Crystal record: InGaS2 (Ima2)

This crystal was derived from InAlS2 (Ima2) by replacing Al by Ga.

Method
Our DFT code relaxed the cell in r2SCAN, with our DFT code's soft PAW datasets, plane waves to 500 eV, Gaussian smearing of 0.02 eV. That geometry also served for the hybrid HSE06 (VASP). A copy was also relaxed with PBEsol (our DFT code) and the machine-learned potential PET-MAD-S 1.6.

Computing times, on virtual CPUs of a shared Intel Xeon server
Method | k-points | One run
r2SCAN (our DFT code) | 5×5×5 | 95 s on 1 CPU
PBEsol (our DFT code) | 5×5×5 | 56 s on 1 CPU
OFR2 (VASP) | 5×5×5 | not given
DD-r2SCANH (VASP) | 3×3×3 | not given
HSE06 (VASP) | 3×3×3 | not given
PET-MAD-S 1.6 | n/a | under 1 s on 1 CPU
One run is the wall time to compute the 8-atom cell from scratch, at fixed geometry with those k-points, plus any analysis of its bands, orbitals and charges, which differs between methods. One run of DD-r2SCANH (VASP) leaves out the run for its permittivity.

The formation energy's elemental references include the S8 molecule.

Structure
{"space_group": "Ima2 (No. 46)", "abc_angstrom": [6.887, 9.156, 6.11], "angles": [90, 90, 90], "sites": [["Ga", "4b", 0.25, 0.6308, 0.0553], ["S", "4a", 0, 0, 0.7143], ["S", "4b", 0.75, 0.1367, 0.1889], ["In", "4b", 0.25, 0.3389, 0.4937]]}

In has 3 S at 2.84 to 2.98 Å; Ga has 4 S at 2.24 to 2.31 Å.

Properties
Property | r2SCAN | HSE06 | PBEsol | PET-MAD-S 1.6
Band gap (eV) | 1.01 | 1.34 | 0.62 | n/a
Formation energy (eV/atom) | −0.677 | n/a | −0.543 | −0.674
Volume per atom (Å³) | 24.08 | n/a | 23.13 | 24.36
Bulk modulus (GPa) | n/a | n/a | n/a | 34
Harmonic-mean electron mass (m_e) | 0.259 | n/a | 0.230 | n/a
Harmonic-mean hole mass (m_e) | 0.54 | n/a | 0.46 | n/a

In r2SCAN the gap is indirect; the valence edge is mainly In s and S p.

Stability
At 0 K, r2SCAN finds no imaginary vibration at the zone centre, though PBEsol finds a vibration that is very soft or unstable.